Relaxed structures from a DFT study of K on Ga's site in GaN (P63mc)

They can include metastable forms and reference structures, such as a clean host or a free molecule. Learned potentials proposed many of the starting structures, and made any amorphous part.

A periodic cell (Ga35KN36, charge -2), relaxed in r2SCAN:
72
Lattice="9.5516 0 0 4.7758 8.2719 0 0 0 10.3689" pbc="T T T"
K 9.567 1.85 0.244
N 3.178 1.832 1.933
N 6.382 1.832 1.934
N 4.782 4.593 1.946
N 7.973 4.585 1.937
N 11.14 4.585 1.934
N 9.555 7.35 1.936
N 6.369 7.362 1.937
N 12.741 7.36 1.934
Ga 4.78 0.92 2.564
Ga 3.181 3.67 2.568
Ga 6.38 3.668 2.57
Ga 4.779 6.441 2.57
Ga 7.961 6.43 2.565
Ga 11.15 6.43 2.565
Ga 1.637 0.894 2.685
Ga 7.925 0.894 2.68
N 9.556 1.835 2.67
Ga 9.557 3.72 2.686
N 4.785 0.916 4.517
N 3.197 3.679 4.521
N 6.375 3.677 4.523
N 4.785 6.433 4.523
N 7.969 6.434 4.518
N 11.15 6.436 4.518
N 1.687 0.874 4.627
N 7.887 0.873 4.624
N 9.564 3.774 4.628
Ga 9.561 1.839 5.002
Ga 3.224 1.846 5.196
Ga 6.349 1.843 5.196
Ga 4.786 4.597 5.174
Ga 7.95 4.617 5.197
Ga 11.175 4.619 5.197
Ga 6.386 7.327 5.197
Ga 12.735 7.327 5.197
Ga 9.559 7.353 5.174
N 9.555 1.834 7.048
N 3.219 1.857 7.116
N 6.343 1.855 7.117
N 4.783 4.593 7.126
N 7.932 4.607 7.116
N 11.184 4.607 7.117
N 6.37 7.314 7.117
N 9.556 7.349 7.131
N 12.743 7.313 7.117
Ga 1.6 0.916 7.72
Ga 7.961 0.914 7.721
Ga 9.558 3.675 7.72
Ga 4.779 0.92 7.798
Ga 3.192 3.674 7.779
Ga 6.373 3.673 7.778
Ga 4.781 6.43 7.778
Ga 7.96 6.428 7.801
Ga 11.151 6.427 7.799
N 1.861 0.774 9.558
N 7.726 0.781 9.566
N 9.564 3.989 9.554
N 4.787 0.922 9.737
N 3.201 3.682 9.731
N 6.373 3.679 9.731
N 4.785 6.431 9.73
N 7.964 6.433 9.738
N 11.158 6.436 9.737
Ga 3.192 1.815 10.322
Ga 6.382 1.814 10.324
Ga 7.992 4.606 10.325
Ga 11.133 4.608 10.323
Ga 6.396 7.371 10.325
Ga 9.56 7.352 10.339
Ga 12.726 7.372 10.324
Ga 4.787 4.599 10.359

A periodic cell (Ga35KN36, atomic moments summing to 1.5 μB), relaxed in r2SCAN:
72
Lattice="9.5516 0 0 4.7758 8.2719 0 0 0 10.3689" pbc="T T T"
Ga 3.235 1.849 0.02
Ga 6.329 1.846 0.019
Ga 4.787 4.599 0.001
Ga 7.94 4.633 0.021
Ga 11.185 4.63 0.021
Ga 6.394 7.316 0.019
Ga 12.725 7.31 0.019
N 4.784 4.595 1.946
N 9.557 7.35 1.94
N 3.187 1.834 1.96
N 6.377 1.833 1.959
N 7.972 4.591 1.962
N 11.146 4.591 1.961
N 6.376 7.357 1.961
N 12.741 7.355 1.959
N 9.559 1.835 2.308
Ga 4.782 0.911 2.589
Ga 3.191 3.675 2.593
Ga 6.376 3.674 2.593
Ga 4.783 6.434 2.593
Ga 7.971 6.434 2.591
Ga 11.144 6.434 2.589
Ga 1.598 0.919 2.655
Ga 7.969 0.918 2.651
Ga 9.559 3.67 2.655
N 4.787 0.915 4.532
N 3.201 3.683 4.535
N 6.372 3.681 4.536
N 4.786 6.43 4.536
N 7.973 6.436 4.534
N 11.149 6.439 4.532
N 1.633 0.905 4.612
N 7.944 0.906 4.609
N 9.564 3.71 4.613
Ga 3.214 1.849 5.178
Ga 6.361 1.846 5.177
Ga 9.564 1.839 5.157
Ga 4.786 4.599 5.187
Ga 7.956 4.608 5.179
Ga 11.171 4.611 5.178
Ga 6.38 7.337 5.18
Ga 12.742 7.336 5.177
Ga 9.56 7.355 5.181
N 3.214 1.855 7.112
N 6.348 1.855 7.111
N 4.783 4.594 7.142
N 7.939 4.604 7.116
N 11.177 4.604 7.114
N 6.37 7.32 7.115
N 12.745 7.318 7.112
N 9.557 7.35 7.136
N 9.555 1.833 7.181
Ga 1.643 0.892 7.7
Ga 7.918 0.889 7.694
Ga 9.558 3.721 7.694
Ga 4.781 0.92 7.771
Ga 3.192 3.675 7.77
Ga 6.372 3.674 7.771
Ga 4.782 6.431 7.771
Ga 7.963 6.43 7.771
Ga 11.152 6.43 7.771
N 1.956 0.721 9.58
N 7.605 0.712 9.577
N 9.565 4.091 9.577
N 4.782 0.912 9.719
N 3.193 3.677 9.732
N 6.382 3.674 9.733
N 4.784 6.442 9.733
N 7.976 6.438 9.72
N 11.143 6.436 9.72
K 9.543 1.834 10.274
Ga 9.56 7.356 10.359

A periodic cell (Ga35KN36, charge +2, atomic moments summing to 1.4 μB), relaxed in r2SCAN:
72
Lattice="9.5516 0 0 4.7758 8.2719 0 0 0 10.3689" pbc="T T T"
Ga 4.788 4.492 0.04
Ga 6.239 7.27 0.014
Ga 12.86 7.276 0.02
Ga 9.552 7.38 0.019
Ga 6.292 1.94 0.09
Ga 3.414 1.96 0.113
K 9.859 2.379 0.355
N 7.957 4.595 1.928
N 11.124 4.591 1.917
N 6.334 7.343 1.945
N 12.752 7.334 1.946
N 3.152 1.799 1.966
N 6.39 1.802 1.968
N 4.77 4.526 1.972
N 9.546 7.349 1.953
Ga 4.776 0.881 2.649
N 9.544 1.843 2.568
Ga 3.147 3.673 2.625
Ga 6.39 3.668 2.626
Ga 4.768 6.385 2.607
Ga 7.945 6.439 2.587
Ga 11.143 6.434 2.591
Ga 1.603 0.846 2.718
Ga 7.94 0.852 2.689
Ga 9.533 3.779 2.732
N 4.775 6.389 4.536
N 7.956 6.446 4.521
N 11.145 6.445 4.524
N 1.63 0.877 4.637
N 4.774 0.927 4.579
N 7.919 0.878 4.618
N 3.17 3.648 4.556
N 6.379 3.65 4.557
N 9.55 3.778 4.626
Ga 9.544 1.875 5.043
Ga 3.182 1.826 5.235
Ga 6.371 1.826 5.226
Ga 4.774 4.559 5.183
Ga 7.928 4.636 5.199
Ga 11.172 4.634 5.199
Ga 6.357 7.306 5.188
Ga 9.55 7.341 5.183
Ga 12.745 7.312 5.183
N 9.533 1.953 6.999
N 4.769 4.523 7.132
N 7.902 4.649 7.121
N 11.191 4.645 7.122
N 6.33 7.314 7.116
N 12.765 7.321 7.112
N 9.546 7.356 7.138
N 3.143 1.802 7.215
N 6.389 1.809 7.2
Ga 1.463 0.911 7.601
Ga 8.054 0.913 7.621
Ga 9.544 3.773 7.649
Ga 4.774 0.907 7.761
Ga 3.161 3.662 7.76
Ga 6.381 3.666 7.757
Ga 4.768 6.36 7.764
Ga 7.938 6.47 7.769
Ga 11.158 6.473 7.757
N 0.648 0.489 9.374
N 8.816 0.536 9.429
N 9.559 4.292 9.483
N 4.823 0.944 9.729
N 3.117 3.647 9.732
N 6.442 3.655 9.724
N 4.771 6.206 9.72
N 7.902 6.606 9.725
N 11.204 6.626 9.712
Ga 7.939 4.75 10.348
Ga 11.189 4.801 10.334

A periodic cell (Ga35KN36, charge -1, atomic moments summing to 0.8 μB), relaxed in r2SCAN:
72
Lattice="9.5516 0 0 4.7758 8.2719 0 0 0 10.3689" pbc="T T T"
Ga 3.213 1.853 0
Ga 6.318 1.858 0.011
Ga 12.713 7.3 0.007
N 4.792 4.606 1.943
N 9.561 7.355 1.937
N 3.196 1.845 1.955
N 6.384 1.841 1.956
N 7.978 4.597 1.958
N 11.155 4.598 1.956
N 6.381 7.368 1.955
N 12.745 7.366 1.953
N 9.566 1.843 2.367
Ga 4.783 0.917 2.578
Ga 3.196 3.685 2.581
Ga 6.386 3.686 2.583
Ga 9.566 3.684 2.648
Ga 4.792 6.446 2.582
Ga 7.971 6.436 2.58
Ga 11.148 6.435 2.578
Ga 1.61 0.927 2.651
Ga 7.97 0.925 2.659
N 4.787 0.917 4.525
N 3.205 3.688 4.528
N 6.376 3.684 4.531
N 4.788 6.437 4.53
N 7.973 6.438 4.531
N 11.149 6.44 4.527
N 1.642 0.907 4.612
N 7.936 0.904 4.613
N 9.566 3.72 4.611
Ga 9.565 1.844 5.146
Ga 3.216 1.854 5.181
Ga 6.355 1.85 5.177
Ga 4.789 4.603 5.183
Ga 7.963 4.61 5.189
Ga 11.17 4.611 5.185
Ga 6.385 7.343 5.187
Ga 12.74 7.335 5.179
Ga 9.561 7.356 5.182
N 3.213 1.862 7.107
N 6.336 1.859 7.107
N 4.786 4.6 7.137
N 7.944 4.603 7.118
N 11.176 4.597 7.112
N 6.375 7.324 7.116
N 9.556 7.35 7.137
N 12.738 7.311 7.11
N 9.549 1.825 7.159
Ga 1.638 0.904 7.733
Ga 7.917 0.893 7.676
Ga 4.769 0.921 7.783
Ga 3.193 3.68 7.778
Ga 6.377 3.679 7.774
Ga 9.561 3.706 7.755
Ga 4.786 6.438 7.773
Ga 7.962 6.426 7.796
Ga 11.144 6.416 7.787
N 7.547 0.692 9.547
N 1.938 0.764 9.583
N 9.58 3.977 9.603
N 4.782 0.915 9.726
N 3.214 3.694 9.734
N 6.388 3.682 9.733
N 7.965 6.421 9.736
N 11.146 6.424 9.729
N 4.792 6.462 9.733
K 9.47 1.715 10.33
Ga 9.552 7.344 10.346
Ga 4.798 4.615 10.362
Ga 8.002 4.609 10.363
Ga 11.147 4.595 10.364
Ga 6.421 7.356 10.364

A periodic cell (Ga35KN36, charge +1, atomic moments summing to 2.2 μB), relaxed in r2SCAN:
72
Lattice="9.5516 0 0 4.7758 8.2719 0 0 0 10.3689" pbc="T T T"
Ga 6.334 1.846 0
Ga 3.247 1.853 0.005
Ga 7.927 4.636 0.004
Ga 11.194 4.638 0.006
Ga 6.391 7.3 0.003
Ga 12.73 7.313 0
K 9.578 1.853 0.051
N 3.183 1.837 1.948
N 6.377 1.838 1.947
N 4.78 4.591 1.934
N 7.965 4.586 1.949
N 11.146 4.585 1.949
N 9.556 7.349 1.93
N 6.369 7.351 1.948
N 12.745 7.351 1.947
N 9.558 1.834 2.429
Ga 4.782 0.909 2.583
Ga 3.196 3.677 2.591
Ga 6.364 3.676 2.591
Ga 4.779 6.422 2.591
Ga 7.972 6.434 2.583
Ga 11.142 6.435 2.582
Ga 1.67 0.872 2.672
Ga 7.893 0.874 2.668
Ga 9.556 3.756 2.677
N 4.786 0.917 4.523
N 3.198 3.681 4.529
N 6.371 3.68 4.53
N 4.785 6.429 4.529
N 7.971 6.436 4.524
N 11.151 6.437 4.523
N 1.614 0.912 4.605
N 7.957 0.913 4.603
N 9.561 3.696 4.608
Ga 9.56 1.841 5.213
Ga 3.216 1.852 5.179
Ga 6.356 1.851 5.18
Ga 4.784 4.597 5.184
Ga 7.945 4.61 5.181
Ga 11.176 4.612 5.181
Ga 6.376 7.327 5.18
Ga 12.745 7.33 5.18
Ga 9.56 7.355 5.174
N 3.208 1.85 7.11
N 6.354 1.851 7.11
N 4.78 4.592 7.135
N 7.94 4.604 7.112
N 11.172 4.604 7.111
N 6.369 7.325 7.11
N 12.745 7.326 7.109
N 9.556 7.35 7.125
N 9.556 1.836 7.2
Ga 1.638 0.892 7.701
Ga 7.922 0.891 7.714
Ga 9.556 3.723 7.697
Ga 4.783 0.917 7.758
Ga 3.19 3.674 7.762
Ga 6.37 3.674 7.763
Ga 4.78 6.429 7.763
Ga 7.965 6.432 7.759
Ga 11.15 6.434 7.76
N 1.937 0.728 9.589
N 7.659 0.741 9.6
N 9.562 4.072 9.587
N 4.784 0.911 9.709
N 3.19 3.675 9.725
N 6.378 3.674 9.725
N 4.784 6.437 9.724
N 7.979 6.44 9.71
N 11.143 6.439 9.71
Ga 9.562 7.356 10.348
Ga 4.785 4.597 10.357

A periodic cell (Ga69KN70, charge -2), relaxed in r2SCAN:
140
Lattice="9.5516 5.5146 -5.1844 3.1839 11.0292 5.1844 11.1435 -2.7573 5.1844" pbc="T T T"
N 7.954 4.595 -3.225
N 11.143 4.6 -3.226
Ga 6.368 3.672 -2.582
Ga 9.55 3.694 -2.588
N 9.55 7.352 -2.563
Ga 7.919 6.411 -2.499
Ga 11.18 6.413 -2.498
N 18.777 3.487 -0.772
N 6.367 3.668 -0.625
N 9.548 3.684 -0.631
N 12.718 3.667 -0.642
N 15.841 3.675 -0.632
N 14.341 6.437 -0.626
N 12.731 9.188 -0.621
N 11.154 11.957 -0.627
N 7.88 6.388 -0.545
N 11.225 6.386 -0.543
N 9.552 9.283 -0.543
Ga 9.551 7.352 -0.178
Ga 3.228 1.816 -0.009
Ga 6.402 1.84 0.023
Ga 9.558 1.844 -0.003
Ga 12.749 1.838 -0.008
Ga 4.775 4.595 0.012
Ga 7.95 4.574 0.046
Ga 11.145 4.569 0.044
Ga 14.293 4.597 0.01
Ga 17.47 4.566 -0.013
Ga 15.934 7.348 0.008
Ga 6.344 7.356 0.046
Ga 12.762 7.354 0.042
Ga 7.938 10.124 0.044
Ga 11.159 10.132 0.042
Ga 14.32 10.106 0.014
Ga 12.739 12.883 0.008
N 9.533 1.845 1.929
N 12.764 1.85 1.926
N 9.55 7.353 1.894
N 4.771 -0.918 1.955
N 3.185 1.837 1.963
N 6.372 1.843 1.974
N 15.927 1.843 1.96
N 1.591 4.598 1.963
N 4.772 4.594 1.97
N 7.958 4.583 1.989
N 11.14 4.574 1.989
N 14.321 4.599 1.961
N 17.507 4.592 1.959
N 19.106 7.35 1.958
N 6.355 7.359 1.989
N 12.75 7.362 1.987
N 15.929 7.354 1.962
N 7.941 10.118 1.989
N 11.158 10.119 1.987
N 14.33 10.112 1.964
N 17.506 10.115 1.962
N 9.552 12.861 1.962
N 12.742 12.876 1.963
N 15.922 12.861 1.962
Ga 4.779 0.92 2.601
Ga 7.969 0.913 2.599
Ga 14.328 0.92 2.597
Ga 11.15 0.954 2.592
Ga 3.172 3.67 2.602
Ga 6.365 3.676 2.615
Ga 9.549 3.659 2.629
Ga 12.738 3.668 2.623
Ga 15.915 3.68 2.603
Ga 4.774 6.432 2.615
Ga 7.975 6.443 2.573
Ga 11.127 6.438 2.567
Ga 14.338 6.431 2.602
Ga 17.525 6.425 2.597
Ga 6.351 9.199 2.628
Ga 9.547 9.175 2.567
Ga 12.745 9.197 2.618
Ga 15.921 9.192 2.604
Ga 19.102 9.188 2.59
Ga 14.329 11.949 2.604
Ga 7.954 11.956 2.623
Ga 11.146 11.959 2.602
Ga 17.521 11.954 2.594
Ga 15.915 14.707 2.59
Ga 20.695 6.477 2.687
N 11.153 1.295 4.415
N 5.105 11.769 4.416
N 7.967 6.438 4.54
N 11.141 6.44 4.529
N 14.344 6.449 4.542
N 9.557 9.184 4.53
N 19.088 9.18 4.542
N 17.515 11.949 4.535
N 11.165 11.954 4.543
N 7.965 0.916 4.554
N 14.335 0.923 4.556
N 6.359 3.678 4.565
N 9.515 3.731 4.57
N 12.776 3.745 4.566
N 15.912 3.679 4.56
N 4.773 6.425 4.565
N 17.517 6.426 4.553
N 6.398 9.132 4.57
N 3.185 9.196 4.554
N 12.743 9.195 4.562
N 15.921 9.198 4.553
N 8.04 11.948 4.566
N 14.335 11.945 4.553
N 20.656 11.88 4.553
Ga 9.562 1.876 5.175
Ga 12.738 1.887 5.175
Ga 7.945 4.619 5.191
Ga 11.143 4.602 5.179
Ga 14.346 4.624 5.207
Ga 6.38 7.329 5.192
Ga 12.736 7.344 5.17
Ga 9.558 7.356 5.182
Ga 15.928 7.356 5.181
Ga 4.814 10.1 5.175
Ga 7.966 10.107 5.179
Ga 11.137 10.114 5.171
Ga 14.331 10.112 5.221
Ga 17.519 10.122 5.177
Ga 20.679 10.08 5.195
Ga 22.241 12.846 5.172
Ga 19.105 12.868 5.184
K 11.14 -0.92 5.356
N 11.142 4.591 7.139
N 12.735 7.324 7.105
N 15.915 7.335 7.113
N 9.558 7.357 7.137
N 11.117 10.124 7.105
N 17.536 10.129 7.111
N 14.333 4.598 7.158
N 14.326 10.111 7.168
Ga 12.737 3.679 7.785
Ga 11.148 6.432 7.79
Ga 14.327 6.446 7.784
Ga 9.552 9.196 7.79
Ga 12.7 9.171 7.769
Ga 15.952 9.18 7.777

A periodic cell (Ga69KN70, atomic moments summing to 1.5 μB), relaxed in r2SCAN:
140
Lattice="9.5516 5.5146 -5.1844 3.1839 11.0292 5.1844 11.1435 -2.7573 5.1844" pbc="T T T"
N 7.951 4.59 -3.226
N 11.143 4.595 -3.224
N 9.55 7.352 -2.915
Ga 6.365 3.67 -2.584
Ga 9.549 3.685 -2.589
Ga 7.96 6.434 -2.55
Ga 11.14 6.436 -2.548
N 18.716 3.454 -0.783
N 6.365 3.671 -0.632
N 9.54 3.683 -0.637
N 12.713 3.674 -0.644
N 15.843 3.668 -0.643
N 7.927 6.416 -0.591
N 11.176 6.413 -0.586
N 14.331 6.436 -0.629
N 9.55 9.23 -0.584
N 12.731 9.188 -0.627
N 11.149 11.948 -0.627
Ga 3.271 1.838 0.025
Ga 6.404 1.843 0.015
Ga 9.552 1.847 -0.018
Ga 12.747 1.844 -0.02
Ga 4.783 4.598 0.011
Ga 7.949 4.594 0.019
Ga 11.133 4.588 0.017
Ga 14.284 4.601 0.004
Ga 17.418 4.591 0.017
Ga 6.361 7.346 0.021
Ga 9.551 7.353 -0.047
Ga 12.739 7.354 0.02
Ga 15.917 7.356 0.007
Ga 7.948 10.105 0.021
Ga 11.148 10.113 0.023
Ga 14.318 10.104 0.01
Ga 12.74 12.865 0.008
N 4.767 -0.916 1.95
N 9.528 1.855 1.928
N 12.762 1.857 1.926
N 9.549 7.353 1.935
N 3.19 1.839 1.967
N 6.369 1.843 1.966
N 15.922 1.84 1.957
N 1.594 4.601 1.969
N 4.773 4.595 1.962
N 7.95 4.596 1.966
N 11.139 4.587 1.967
N 14.325 4.602 1.952
N 17.502 4.592 1.959
N 6.361 7.348 1.967
N 12.742 7.358 1.971
N 15.925 7.357 1.959
N 19.103 7.352 1.962
N 7.948 10.111 1.97
N 11.15 10.113 1.973
N 14.329 10.11 1.963
N 17.509 10.112 1.96
N 9.555 12.861 1.954
N 12.742 12.87 1.961
N 15.92 12.862 1.961
Ga 11.146 0.98 2.516
Ga 4.778 0.917 2.603
Ga 7.958 0.917 2.588
Ga 14.332 0.92 2.587
Ga 3.181 3.673 2.607
Ga 6.364 3.68 2.605
Ga 9.539 3.686 2.598
Ga 12.739 3.689 2.597
Ga 15.912 3.677 2.601
Ga 4.776 6.431 2.606
Ga 7.965 6.439 2.588
Ga 11.135 6.438 2.58
Ga 14.332 6.436 2.592
Ga 17.515 6.427 2.598
Ga 20.696 6.428 2.641
Ga 6.366 9.18 2.605
Ga 9.549 9.184 2.582
Ga 12.74 9.194 2.607
Ga 15.918 9.194 2.603
Ga 19.104 9.189 2.594
Ga 7.968 11.946 2.604
Ga 14.33 11.945 2.603
Ga 11.147 11.953 2.593
Ga 17.517 11.951 2.591
Ga 15.916 14.707 2.591
N 11.151 1.369 4.402
N 5.15 11.741 4.41
N 7.965 0.913 4.548
N 14.327 0.916 4.548
N 9.526 3.727 4.549
N 12.762 3.735 4.548
N 7.966 6.433 4.546
N 11.142 6.44 4.534
N 14.338 6.441 4.536
N 17.512 6.421 4.547
N 3.184 9.196 4.549
N 9.556 9.185 4.535
N 19.092 9.172 4.541
N 17.51 11.946 4.536
N 20.653 11.886 4.542
N 11.16 11.952 4.538
N 6.362 3.678 4.557
N 15.914 3.674 4.553
N 4.776 6.425 4.558
N 6.399 9.137 4.553
N 12.744 9.194 4.563
N 15.917 9.195 4.56
N 8.031 11.943 4.552
N 14.332 11.941 4.562
K 11.129 -0.907 5.03
Ga 9.499 1.91 5.211
Ga 12.797 1.916 5.216
Ga 7.939 4.616 5.194
Ga 11.142 4.613 5.182
Ga 14.35 4.622 5.2
Ga 6.376 7.324 5.194
Ga 12.737 7.342 5.159
Ga 15.926 7.347 5.169
Ga 9.555 7.356 5.18
Ga 4.815 10.046 5.204
Ga 7.969 10.103 5.18
Ga 11.135 10.116 5.159
Ga 14.329 10.109 5.212
Ga 17.522 10.115 5.166
Ga 20.68 10.07 5.191
Ga 22.241 12.79 5.201
Ga 19.094 12.861 5.186
N 11.142 4.587 7.134
N 14.331 4.594 7.15
N 12.732 7.32 7.104
N 15.919 7.325 7.111
N 9.554 7.354 7.134
N 11.113 10.123 7.104
N 17.54 10.124 7.108
N 14.327 10.108 7.21
Ga 12.674 9.156 7.712
Ga 15.979 9.16 7.721
Ga 12.735 3.681 7.79
Ga 11.137 6.421 7.776
Ga 14.326 6.434 7.775
Ga 9.536 9.191 7.775

A periodic cell (Ga69KN70, charge -1, atomic moments summing to 0.7 μB), relaxed in r2SCAN:
140
Lattice="9.5516 5.5146 -5.1844 3.1839 11.0292 5.1844 11.1435 -2.7573 5.1844" pbc="T T T"
N 7.95 4.594 -3.231
N 11.14 4.594 -3.231
N 9.553 7.353 -2.846
Ga 6.361 3.67 -2.58
Ga 9.553 3.687 -2.59
Ga 7.957 6.432 -2.528
Ga 11.151 6.433 -2.548
N 18.637 3.408 -0.822
N 15.842 3.659 -0.651
N 6.37 3.672 -0.63
N 9.545 3.678 -0.639
N 12.714 3.666 -0.648
N 7.92 6.408 -0.576
N 11.183 6.405 -0.58
N 14.334 6.431 -0.632
N 9.549 9.236 -0.579
N 12.73 9.185 -0.626
N 11.147 11.952 -0.632
Ga 9.553 7.352 -0.065
Ga 3.226 1.825 -0.002
Ga 6.398 1.84 0.014
Ga 9.553 1.84 -0.009
Ga 12.74 1.836 -0.012
Ga 4.776 4.593 0.009
Ga 7.954 4.584 0.029
Ga 11.136 4.58 0.023
Ga 14.281 4.595 0.004
Ga 17.392 4.607 0.018
Ga 6.356 7.349 0.029
Ga 12.743 7.349 0.021
Ga 15.924 7.353 0.004
Ga 7.944 10.107 0.023
Ga 11.146 10.115 0.021
Ga 14.317 10.102 0.009
Ga 12.739 12.869 0.004
N 4.762 -0.919 1.944
N 9.532 1.84 1.927
N 12.759 1.844 1.922
N 9.549 7.35 1.929
N 3.191 1.836 1.962
N 6.372 1.839 1.968
N 15.922 1.839 1.953
N 1.595 4.601 1.964
N 4.773 4.592 1.964
N 7.956 4.585 1.973
N 11.139 4.575 1.973
N 14.323 4.592 1.951
N 17.505 4.587 1.955
N 15.925 7.35 1.956
N 19.101 7.348 1.957
N 6.359 7.351 1.973
N 12.742 7.355 1.973
N 7.941 10.114 1.973
N 11.15 10.113 1.974
N 14.324 10.107 1.961
N 17.502 10.107 1.96
N 9.549 12.864 1.952
N 12.738 12.873 1.956
N 15.914 12.858 1.959
Ga 4.774 0.919 2.595
Ga 7.964 0.916 2.588
Ga 14.324 0.916 2.597
Ga 11.148 0.968 2.595
Ga 3.173 3.669 2.598
Ga 6.364 3.675 2.604
Ga 9.544 3.662 2.615
Ga 12.736 3.665 2.612
Ga 15.911 3.672 2.604
Ga 4.773 6.429 2.604
Ga 7.964 6.434 2.582
Ga 11.133 6.428 2.575
Ga 14.332 6.427 2.591
Ga 17.521 6.428 2.595
Ga 20.699 6.439 2.635
Ga 6.354 9.189 2.613
Ga 9.543 9.183 2.575
Ga 12.738 9.191 2.609
Ga 15.914 9.188 2.601
Ga 19.098 9.179 2.585
Ga 14.324 11.944 2.6
Ga 17.509 11.945 2.585
Ga 7.952 11.952 2.613
Ga 11.143 11.955 2.591
Ga 15.909 14.704 2.584
N 11.155 1.257 4.436
N 5.109 11.766 4.421
N 7.966 0.909 4.547
N 14.338 0.921 4.549
N 7.96 6.428 4.539
N 11.136 6.429 4.53
N 14.338 6.44 4.534
N 17.512 6.422 4.546
N 3.181 9.201 4.547
N 9.548 9.18 4.53
N 19.087 9.173 4.536
N 17.505 11.942 4.528
N 20.643 11.885 4.533
N 11.16 11.951 4.534
N 6.358 3.674 4.557
N 9.514 3.719 4.557
N 12.773 3.728 4.555
N 15.918 3.676 4.554
N 4.771 6.422 4.556
N 6.395 9.125 4.556
N 12.739 9.19 4.564
N 15.914 9.192 4.554
N 8.034 11.95 4.556
N 14.329 11.938 4.554
K 11.006 -1.036 5.114
Ga 9.566 1.873 5.183
Ga 12.742 1.87 5.184
Ga 7.944 4.608 5.191
Ga 11.143 4.585 5.169
Ga 14.342 4.615 5.199
Ga 6.376 7.323 5.19
Ga 9.549 7.348 5.17
Ga 12.732 7.332 5.152
Ga 15.922 7.347 5.173
Ga 4.825 10.09 5.181
Ga 7.955 10.111 5.169
Ga 11.126 10.115 5.152
Ga 14.33 10.108 5.218
Ga 17.514 10.113 5.171
Ga 20.673 10.066 5.189
Ga 22.234 12.755 5.201
Ga 19.082 12.853 5.185
N 11.138 4.58 7.129
N 9.547 7.349 7.127
N 12.724 7.311 7.098
N 15.913 7.329 7.108
N 11.103 10.119 7.097
N 17.532 10.126 7.104
N 14.33 4.596 7.152
N 14.316 10.099 7.195
Ga 12.678 9.157 7.667
Ga 12.735 3.672 7.78
Ga 11.129 6.412 7.762
Ga 14.328 6.437 7.771
Ga 9.527 9.187 7.763
Ga 15.97 9.165 7.771

A periodic cell (Ga69KN70, charge +1, atomic moments summing to 2.2 μB), relaxed in r2SCAN:
140
Lattice="9.5516 5.5146 -5.1844 3.1839 11.0292 5.1844 11.1435 -2.7573 5.1844" pbc="T T T"
N 7.955 4.59 -3.232
N 11.14 4.596 -3.231
N 9.552 7.352 -2.791
Ga 6.359 3.663 -2.591
Ga 9.547 3.675 -2.588
Ga 7.889 6.393 -2.531
Ga 11.212 6.393 -2.519
N 18.772 3.484 -0.765
N 6.366 3.673 -0.638
N 9.543 3.68 -0.641
N 12.715 3.676 -0.648
N 15.853 3.67 -0.644
N 7.941 6.421 -0.594
N 11.167 6.419 -0.584
N 14.327 6.437 -0.634
N 9.552 9.216 -0.584
N 12.733 9.188 -0.63
N 11.149 11.943 -0.635
Ga 6.404 1.842 0.008
Ga 9.552 1.84 -0.018
Ga 12.747 1.842 -0.021
Ga 3.286 1.85 0.016
Ga 4.785 4.6 0.006
Ga 7.953 4.582 0.019
Ga 11.133 4.575 0.021
Ga 14.29 4.6 0
Ga 17.431 4.59 0.001
Ga 6.354 7.353 0.019
Ga 9.552 7.352 0.002
Ga 12.749 7.362 0.027
Ga 15.916 7.357 0.004
Ga 7.939 10.11 0.021
Ga 11.16 10.116 0.028
Ga 14.323 10.107 0.009
Ga 12.738 12.861 0.004
N 4.769 -0.917 1.948
N 9.531 1.853 1.927
N 12.759 1.855 1.925
N 14.324 4.602 1.948
N 9.557 12.861 1.948
N 3.187 1.839 1.96
N 6.369 1.842 1.958
N 15.923 1.84 1.953
N 1.595 4.596 1.96
N 4.772 4.593 1.956
N 7.951 4.595 1.961
N 11.139 4.589 1.965
N 17.504 4.594 1.953
N 6.363 7.344 1.961
N 19.102 7.349 1.953
N 9.552 7.352 1.951
N 12.741 7.357 1.97
N 15.924 7.357 1.956
N 7.953 10.108 1.965
N 11.15 10.112 1.97
N 14.328 10.11 1.96
N 17.508 10.112 1.956
N 12.742 12.87 1.956
N 15.92 12.863 1.956
Ga 11.146 0.971 2.517
Ga 4.79 0.913 2.6
Ga 7.959 0.917 2.585
Ga 14.331 0.921 2.58
Ga 3.187 3.678 2.609
Ga 6.364 3.677 2.602
Ga 9.541 3.683 2.595
Ga 12.739 3.686 2.592
Ga 15.903 3.675 2.594
Ga 4.775 6.429 2.602
Ga 7.962 6.434 2.593
Ga 11.142 6.434 2.591
Ga 14.333 6.434 2.591
Ga 17.508 6.431 2.597
Ga 6.37 9.177 2.595
Ga 9.552 9.189 2.591
Ga 12.742 9.194 2.607
Ga 15.918 9.195 2.6
Ga 19.1 9.199 2.589
Ga 7.971 11.946 2.591
Ga 14.33 11.945 2.6
Ga 11.148 11.952 2.592
Ga 17.517 11.952 2.589
Ga 15.925 14.698 2.589
Ga 20.695 6.513 2.667
N 11.15 1.335 4.407
N 5.142 11.743 4.406
N 7.961 0.915 4.546
N 14.327 0.918 4.545
N 9.528 3.726 4.545
N 12.761 3.733 4.544
N 15.918 3.675 4.547
N 7.965 6.436 4.544
N 11.144 6.439 4.539
N 14.337 6.442 4.536
N 17.512 6.422 4.544
N 6.401 9.145 4.545
N 3.182 9.192 4.546
N 9.558 9.185 4.539
N 19.095 9.171 4.536
N 8.022 11.94 4.543
N 11.157 11.95 4.536
N 17.513 11.948 4.535
N 20.658 11.891 4.54
N 6.362 3.677 4.552
N 4.775 6.427 4.552
N 12.743 9.193 4.56
N 15.919 9.195 4.557
N 14.332 11.943 4.557
K 11.169 -0.908 5.182
Ga 9.498 1.908 5.194
Ga 12.794 1.918 5.2
Ga 7.938 4.615 5.191
Ga 11.143 4.611 5.18
Ga 14.35 4.623 5.193
Ga 6.375 7.324 5.191
Ga 12.738 7.345 5.165
Ga 15.923 7.35 5.167
Ga 9.557 7.354 5.183
Ga 4.81 10.025 5.195
Ga 7.975 10.1 5.18
Ga 11.139 10.114 5.165
Ga 14.329 10.109 5.202
Ga 17.521 10.117 5.163
Ga 20.682 10.074 5.184
Ga 22.242 12.8 5.186
Ga 19.098 12.863 5.18
N 11.143 4.588 7.132
N 14.332 4.594 7.143
N 12.735 7.326 7.109
N 15.922 7.327 7.112
N 9.555 7.354 7.134
N 11.12 10.122 7.109
N 17.539 10.121 7.11
N 14.327 10.11 7.197
Ga 12.686 9.162 7.727
Ga 15.966 9.167 7.698
Ga 12.738 3.69 7.784
Ga 11.139 6.426 7.773
Ga 14.326 6.434 7.77
Ga 9.543 9.19 7.773
